Computed properties of HfGeO4 (Cm)

HfGeO4 was modelled from TiGeO4 (Cm; itself made from TiO2 by substitution) by replacing Ti by Hf.

How was it computed?
r2SCAN: meta-GGA DFT (VASP), gave the structure
G0W0@PBEsol: many-body GW (VASP), at the r2SCAN geometry
PBEsol: plane-wave DFT (GPAW), relaxed for itself

Computing times, on virtual CPUs of a shared AMD EPYC server
Method | k-points | One run
r2SCAN (VASP) | 8×8×4 | not given
PBEsol (GPAW) | 8×8×4 | 4.7 min on 8 CPUs
LAK (VASP) | 8×8×4 | not given
HSE06 (VASP) | 4×4×3 | not given
DD-r2SCANH (VASP) | 4×4×3 | not given
G0W0@PBEsol (VASP) | 4×4×2 | not given
G0W0+BSE (VASP) | 7×7×4 | not given
One run is the wall time to compute the 12-atom cell from scratch, at fixed geometry with those k-points, plus any analysis of its bands, orbitals and charges, which differs between methods. One run of DD-r2SCANH (VASP) leaves out the run for its permittivity. The time of a method with +BSE in its name includes its semilocal bands and screening, but not the run whose gap it borrows.

The G0W0@PBEsol gap is rough, as its basis and k-mesh aren't fully converged.

Where are the atoms?
The crystal is monoclinic (Cm). Its primitive cell in extended XYZ format, in Å:
12
Lattice="6.1329 -1.8955 -0.0208 6.1329 1.8955 -0.0208 -1.9442 0 6.5588" pbc="T T T"
O -0.154 0 2.473
O 6.661 0 4.604
O 1.465 0 0.019
O 10.138 0 4.109
O 8.555 0 2.017
O 10.696 0 -0.02
O 2.003 0 4.302
O 3.959 0 1.912
Hf -0.21 0 4.674
Hf 1.8 0 1.891
Ge 8.519 0 4.828
Ge 10.443 0 1.735

What is known of its stability?
At 0 K, the machine-learned potential MACE-MPA-0 finds a vibration that is very soft or unstable.

What does the calculation predict?
Method | Band gap (eV) | Formation energy (eV/atom) | Volume per atom (Å³) | Harmonic-mean electron mass (m_e)
r2SCAN | 3.55 | −2.723 | 12.69 | 0.516
G0W0@PBEsol | 4.90 | n/a | n/a | n/a
PBEsol | 2.63 | −2.477 | 12.83 | 0.499

In r2SCAN the gap is indirect; the valence edge is mainly O p; the conduction edge is mainly Ge s, O s and O p. In VASP, PBEsol gives a band gap of 2.86 eV (while in GPAW it gives 2.63 eV). Excitons were added by the Bethe-Salpeter equation (G0W0+BSE, in VASP), on r2SCAN bands moved rigidly to the gap of G0W0@PBEsol. In tests, such excitons' binding energies lay 10 to 90% above those of published calculations. The ions are held still. In a polar crystal their screening weakens the real binding, at times severalfold if it is well under 1 eV. The equation's k-mesh and limited bands can put its refractive index 5% off, or 10% near the absorption edge. Too narrow a borrowed gap puts the excitons too low by as much, and an index too high. In G0W0+BSE, the lowest direct exciton's binding energy is 0.65 eV, the lowest bright exciton's energy is 4.51 eV and the mean refractive index at 589 nm is 1.95. The binding energy counts from the smallest direct gap, and that exciton is bright.

What has been measured?
A sample of this composition has been made, with a cell that fits I41/a (quoted by Shwetha et al., 2014).